Crystal record: Ag2H2F5 (Immm)

The starting structure is a calculated one from the Alexandria database (agm005567713).

Structure relaxed by r2SCAN in our DFT code. Also run on that structure: the hybrid HSE06 (our DFT code). Relaxed separately: PBEsol (our DFT code) and the machine-learned potential SevenNet-0.

Computing times, on virtual CPUs of a shared AMD EPYC server
Method | k-points | One run
r2SCAN (our DFT code) | 10×10×10 | 82 s on 1 CPU
r2SCAN (VASP) | 10×10×10 | not given
PBEsol (our DFT code) | 10×10×10 | 49 s on 1 CPU
r2SCAN+SOC (our DFT code) | 10×10×10 | 88 s on 2 CPUs
HSE06 (our DFT code) | 10×10×10 | 42 s on 16 CPUs
HSE03 (our DFT code) | 10×10×10 | 38 s on 16 CPUs
SevenNet-0 | n/a | under 1 s on 1 CPU
One run is the wall time to compute the 9-atom cell from scratch, at fixed geometry with those k-points, plus any analysis of its bands, orbitals and charges, which differs between methods.

HSE06 tends to make a metal's bands too wide and its moments too large, so a GGA is often nearer to measurement. The density of states is a broadened average over interpolated bands, and can be 20% or more from the value at the Fermi level itself.

The crystal is orthorhombic, Immm (No. 71), with a = 3.480 Å, b = 4.920 Å, c = 14.002 Å. Its sites are H 4j (0, 1/2, 0.2008); F 2b (1/2, 0, 0), 4j (1/2, 0, 0.2043), 4j (0, 1/2, 0.1287); Ag 4i (0, 0, 0.1067).

Formation energy (eV/atom): r2SCAN gives −1.399, PBEsol gives −1.280, SevenNet-0 gives −1.291
Volume per atom (Å³): r2SCAN gives 13.32, PBEsol gives 13.05, SevenNet-0 gives 13.60
Density of states at E_F (states/eV per atom): r2SCAN gives 0.54, HSE06 gives 0.27, PBEsol gives 0.50
Highest phonon at Γ (cm⁻¹): PBEsol gives 1951, SevenNet-0 gives 1649

It has no band gap in r2SCAN, and the states at the Fermi level are mainly Ag d and F p. It has none in HSE06 or HSE03 either.

At 0 K, PBEsol finds it unstable, with imaginary vibration at the zone centre (down to 35i cm⁻¹).